Relaxed structures: SnGeSi2O8

One point defect at a time was put into SnGeSi2O8: O vacancy (next to 1 Ge and 2 Si); Ge-on-Si antisite. The perfect cell has 24 atoms. Its lattice was held, and the atoms relaxed.

A neutral O vacancy (next to 1 Ge and 2 Si) in SnGeSi2O8 (Cmmm), 24-atom cell, relaxed in PBE (VASP):
{"group": "Imm2", "cell": {"a": 6.206, "b": 11.582, "c": 6.372}, "sites": [["Ge", "2a", 0, 0, 0.3819], ["Ge", "2b", 0, 0.5, 0.5026], ["O", "2a", 0, 0, 0.8692], ["O", "2b", 0, 0.5, 0.1945], ["O", "2b", 0, 0.5, 0.8178], ["O", "4d", 0, 0.2494, 0.8236], ["O", "4d", 0, 0.2524, 0.176], ["O", "8e", 0.2118, 0.3813, 0.516], ["O", "8e", 0.2133, 0.1156, 0.4999], ["Si", "4d", 0, 0.131, 0.9862], ["Si", "4d", 0, 0.3808, 0.0041], ["Sn", "4d", 0, 0.2456, 0.5023]]}

A neutral Ge-on-Si antisite in SnGeSi2O8 (Cmmm), 24-atom cell, relaxed in PBE (VASP):
24
Lattice="-4.3297 -4.4455 0 4.5644 -4.4455 0 -0.1174 4.4455 5.7911" pbc="T T T"
Ge -2.165 -2.223 0.011
Ge 2.282 -2.223 0.018
O 0.991 -5.296 0.081
O -0.756 -3.595 0.081
O -1.136 -5.732 1.36
Si 0.117 -4.445 1.443
O -3.078 -3.161 1.353
O 1.37 -3.159 1.36
O -1.252 -1.285 1.353
Si 0 0 1.373
O 0.815 -0.794 2.808
O -0.815 0.794 2.808
O 0.914 -5.222 2.908
O -0.68 -3.669 2.908
Sn -2.165 -2.223 2.876
Sn 2.282 -2.223 2.891
Si 0.117 -4.445 4.384
O 1.378 -3.152 4.434
O -1.292 -1.326 4.44
O 3.187 -1.294 4.434
Ge 0 0 4.38
O 1.292 1.326 4.44
O -0.728 -3.622 5.779
O -3.602 -0.823 5.779
